Relaxed structures: CaMg2Zn9

In CaMg2Zn9, one Zn atom in 27 (site 2 of 3) was replaced by Al or Hg. All runs used one cell of 36 atoms, in which the atoms and the lattice relaxed.

CaMg2Zn9 (C2/m), relaxed in PBEsol:
{"group": "C2/m", "cell": {"a": 9.024, "b": 5.191, "c": 8.833, "beta": 109.78}, "sites": [["Ca", "2a", 0, 0, 0], ["Mg", "4i", 0.1417, 0, 0.4258], ["Zn", "2d", 0, 0.5, 0.5], ["Zn", "4i", 0.0867, 0.5, 0.2544], ["Zn", "4i", 0.167, 0.5, 0.9996], ["Zn", "8j", 0.1666, 0.2468, 0.7451]]}

CaMg2Zn9 (C2/m), relaxed in HSE06:
{"group": "C2/m", "cell": {"a": 9.203, "b": 5.292, "c": 9.019, "beta": 109.75}, "sites": [["Ca", "2a", 0, 0, 0], ["Mg", "4i", 0.1417, 0, 0.4257], ["Zn", "2d", 0, 0.5, 0.5], ["Zn", "4i", 0.0867, 0.5, 0.2551], ["Zn", "4i", 0.1672, 0.5, 0], ["Zn", "8j", 0.1664, 0.2469, 0.7445]]}

Al substituting for Zn (site 2 of 3) in CaMg2Zn9 (C2/m), 1 in 27, relaxed in r2SCAN:
36
Lattice="2.6158 -1.5102 -8.349 0.0102 -9.0618 0.0032 -7.863 4.5397 -0.0065" pbc="T T T"
Ca -2.621 -1.561 -8.351
Zn 2.622 -7.548 -8.345
Ca 0.051 -6.011 -8.348
Zn -0.005 -3.018 -8.348
Al -2.631 1.519 -8.35
Zn 1.298 -8.312 -6.225
Zn -2.62 -6.007 -6.195
Zn -3.915 -3.778 -6.23
Zn -1.329 -3.783 -6.228
Zn 1.325 -3.782 -6.227
Zn -5.241 -1.48 -6.231
Zn -0.006 -1.49 -6.228
Zn -1.291 0.745 -6.202
Zn -3.96 0.75 -6.198
Mg 0.01 -6.035 -4.781
Mg -2.621 -1.513 -4.784
Mg -5.253 3.033 -4.797
Zn -5.238 -3.003 -4.182
Zn -0.008 -3.024 -4.179
Zn -2.614 1.509 -4.17
Mg -2.609 -4.525 -3.564
Mg -5.239 0 -3.567
Mg -0.01 0.006 -3.565
Zn -5.237 -4.542 -2.152
Zn -6.538 2.284 -2.155
Zn -3.948 2.279 -2.151
Zn -1.285 -6.781 -2.122
Zn 0.013 -4.549 -2.124
Zn -6.562 -2.251 -2.126
Zn -3.907 -2.259 -2.128
Zn -1.321 -2.253 -2.123
Zn -2.623 -0.019 -2.126
Zn -5.233 -3.062 -0.006
Ca -0.05 0.029 -0.002
Zn -7.817 1.541 -0.009
Zn -2.655 1.533 -0.006

Al substituting for Zn (site 2 of 3) in CaMg2Zn9 (C2/m), 1 in 27, relaxed in PBEsol:
36
Lattice="2.6047 -1.5038 -8.3106 0.0121 -9.0194 0.0031 -7.8292 4.5202 -0.0063" pbc="T T T"
Zn 2.612 -7.514 -8.305
Zn -0.004 -3.005 -8.308
Al -2.62 1.513 -8.308
Zn 1.294 -8.274 -6.197
Zn -2.607 -5.976 -6.162
Zn -3.896 -3.759 -6.202
Zn -1.323 -3.764 -6.2
Zn 1.319 -3.766 -6.199
Zn -5.219 -1.471 -6.203
Zn -0.005 -1.482 -6.2
Zn -3.945 0.747 -6.165
Zn -1.283 0.741 -6.17
Mg 0.011 -6.007 -4.77
Mg -2.609 -1.506 -4.773
Mg -5.231 3.02 -4.786
Zn -5.214 -2.987 -4.164
Zn -0.008 -3.011 -4.161
Zn -2.601 1.502 -4.149
Mg -2.596 -4.503 -3.537
Mg -5.215 0.001 -3.54
Mg -0.01 0.006 -3.538
Zn -1.276 -6.749 -2.111
Zn -5.212 -4.52 -2.145
Zn 0.015 -4.529 -2.115
Zn -6.533 -2.239 -2.116
Zn -3.888 -2.247 -2.118
Zn -1.315 -2.243 -2.113
Zn -2.611 -0.02 -2.115
Zn -6.509 2.275 -2.148
Zn -3.931 2.27 -2.142
Ca -2.553 -4.481 0.001
Zn -5.209 -3.045 -0.007
Ca -5.214 -0.047 -0.002
Ca -0.048 0.028 -0.003
Zn -7.784 1.535 -0.01
Zn -2.643 1.526 -0.007

Al substituting for Zn (site 2 of 3) in CaMg2Zn9 (C2/m), 1 in 27, relaxed in HSE06:
36
Lattice="2.6539 -1.5322 -8.4826 0.0098 -9.1948 0.0033 -7.9777 4.6059 -0.0067" pbc="T T T"
Ca 0.043 -6.105 -8.481
Ca -2.659 -1.574 -8.485
Al -2.67 1.541 -8.486
Zn 1.315 -8.433 -6.319
Zn -2.658 -6.096 -6.293
Zn -3.973 -3.835 -6.323
Zn -1.348 -3.839 -6.323
Zn 1.344 -3.837 -6.32
Zn -5.317 -1.502 -6.326
Zn -0.007 -1.512 -6.322
Zn -4.017 0.761 -6.296
Zn -1.312 0.757 -6.303
Mg 0.011 -6.123 -4.87
Mg -2.66 -1.537 -4.873
Mg -5.331 3.078 -4.884
Zn -0.008 -3.068 -4.245
Zn -5.315 -3.048 -4.249
Zn -2.653 1.531 -4.238
Mg -2.647 -4.591 -3.609
Mg -5.316 -0.001 -3.613
Mg -0.011 0.006 -3.61
Zn -1.304 -6.88 -2.163
Zn -5.314 -4.609 -2.186
Zn 0.014 -4.615 -2.163
Zn -6.657 -2.284 -2.165
Zn -3.964 -2.293 -2.166
Zn -1.341 -2.288 -2.162
Zn -2.661 -0.02 -2.167
Zn -6.633 2.318 -2.19
Zn -4.007 2.313 -2.186
Zn 0.006 -6.127 0.002
Zn -5.311 -3.098 -0.003
Zn -2.658 -1.53 -0.001
Ca -0.042 0.024 -0.002
Zn -2.684 1.55 -0.005
Zn -7.94 1.559 -0.007

Hg substituting for Zn (site 2 of 3) in CaMg2Zn9 (C2/m), 1 in 27, relaxed in r2SCAN:
36
Lattice="2.6197 -1.5125 -8.4066 0.0128 -9.0788 0.0047 -7.8817 4.5505 -0.0094" pbc="T T T"
Zn 0.006 -0.003 -8.404
Hg -2.642 1.525 -8.384
Zn 1.312 -8.33 -6.268
Zn -3.929 -3.777 -6.28
Zn -1.332 -3.783 -6.28
Zn 1.319 -3.788 -6.276
Zn -5.259 -1.483 -6.285
Zn 0.001 -1.5 -6.272
Zn -2.631 -5.981 -6.166
Zn -4.005 0.741 -6.171
Zn -1.26 0.727 -6.179
Mg 0.011 -6.045 -4.808
Mg -2.628 -1.515 -4.812
Mg -5.271 3.043 -4.835
Zn -5.251 -2.981 -4.225
Zn -0.031 -3.041 -4.22
Zn -2.596 1.499 -4.196
Mg -2.613 -4.525 -3.586
Mg -5.257 -0.003 -3.59
Mg -0.004 0.002 -3.584
Zn -5.24 -4.532 -2.235
Zn -6.564 2.276 -2.24
Zn -3.942 2.276 -2.219
Zn -1.287 -6.793 -2.126
Zn 0.01 -4.562 -2.145
Zn -6.581 -2.256 -2.148
Zn -3.913 -2.256 -2.15
Zn -1.324 -2.251 -2.143
Zn -2.629 -0.017 -2.13
Zn 0.01 -6.048 -0.001
Ca -2.599 -4.526 0
Zn -5.242 -3.007 -0.014
Zn -0.005 -3.035 -0.009
Zn -2.626 -1.513 -0.006
Ca -5.249 -0.014 -0.005
Ca -0.021 0.012 0

Hg substituting for Zn (site 2 of 3) in CaMg2Zn9 (C2/m), 1 in 27, relaxed in PBEsol:
36
Lattice="2.6072 -1.5052 -8.3671 0.0142 -9.0339 0.0048 -7.8449 4.5292 -0.0096" pbc="T T T"
Zn 0 0 -8.366
Hg -2.63 1.519 -8.345
Zn -3.909 -3.757 -6.252
Zn -1.327 -3.764 -6.251
Zn -5.235 -1.473 -6.256
Zn 1.307 -8.29 -6.239
Zn 1.313 -3.77 -6.247
Zn 0.002 -1.491 -6.243
Zn -1.254 0.724 -6.151
Zn -2.619 -5.952 -6.137
Zn -3.986 0.739 -6.142
Mg 0.012 -6.015 -4.796
Mg -2.616 -1.508 -4.801
Mg -5.248 3.03 -4.824
Zn -5.226 -2.965 -4.205
Zn -0.031 -3.026 -4.2
Zn -2.583 1.491 -4.175
Mg -2.599 -4.503 -3.558
Mg -5.231 -0.002 -3.563
Mg -0.005 0.003 -3.556
Zn -5.215 -4.511 -2.225
Zn -6.532 2.267 -2.23
Zn -3.926 2.266 -2.21
Zn -1.279 -6.759 -2.114
Zn 0.011 -4.54 -2.135
Zn -6.549 -2.244 -2.137
Zn -3.893 -2.244 -2.14
Zn -1.317 -2.24 -2.132
Zn -2.617 -0.017 -2.119
Zn 0.01 -6.018 0.001
Ca -2.582 -4.501 0.001
Zn -5.217 -2.999 -0.015
Zn 0.003 -3.017 -0.01
Zn -2.614 -1.505 -0.004
Ca -5.224 -0.018 -0.004
Ca -0.024 0.014 0

Hg substituting for Zn (site 2 of 3) in CaMg2Zn9 (C2/m), 1 in 27, relaxed in HSE06:
36
Lattice="2.6566 -1.5338 -8.5374 0.0145 -9.2097 0.0057 -7.9975 4.6174 -0.0115" pbc="T T T"
Ca 0.017 -6.126 -8.536
Ca -2.669 -1.544 -8.542
Ca 2.638 -1.523 -8.536
Zn 0.003 -0.002 -8.534
Hg -2.684 1.549 -8.523
Zn 1.33 -8.45 -6.358
Zn -3.987 -3.832 -6.372
Zn -1.353 -3.837 -6.372
Zn 1.339 -3.841 -6.366
Zn -5.337 -1.502 -6.378
Zn 0 -1.519 -6.364
Zn -2.67 -6.074 -6.268
Zn -1.287 0.743 -6.284
Zn -4.058 0.757 -6.274
Mg 0.009 -6.132 -4.893
Mg -2.667 -1.534 -4.899
Mg -5.348 3.088 -4.921
Zn -0.031 -3.084 -4.283
Zn -5.328 -3.023 -4.289
Zn -2.636 1.522 -4.262
Mg -2.651 -4.589 -3.632
Mg -5.334 -0.002 -3.638
Mg -0.004 0.002 -3.631
Zn -5.315 -4.599 -2.269
Zn -6.658 2.31 -2.274
Zn -4.002 2.311 -2.253
Zn -1.305 -6.891 -2.164
Zn 0.01 -4.628 -2.182
Zn -6.676 -2.288 -2.186
Zn -3.97 -2.286 -2.188
Zn -1.342 -2.284 -2.181
Zn -2.668 -0.016 -2.17
Zn 0.01 -6.136 -0.002
Zn -5.319 -3.053 -0.011
Zn -0.001 -3.077 -0.006
Zn -2.665 -1.533 -0.008
